Relaxed structures: SnGeO4

In SnGeO4, every Ge atom was replaced by Si or Hf. Each began in the structure of SnGeO4, and the atoms and the lattice relaxed within its symmetry.

SnSiO4 (Cmmm), held on the lattice of SnGeO4, relaxed in PBE (GPAW):
{"group": "Cmmm", "cell": {"a": 6.524, "b": 6.636, "c": 3.077}, "sites": [["O", "4g", 0.2162, 0.5, 0], ["O", "4j", 0, 0.1755, 0.5], ["Si", "2a", 0, 0, 0], ["Sn", "2c", 0, 0.5, 0.5]]}
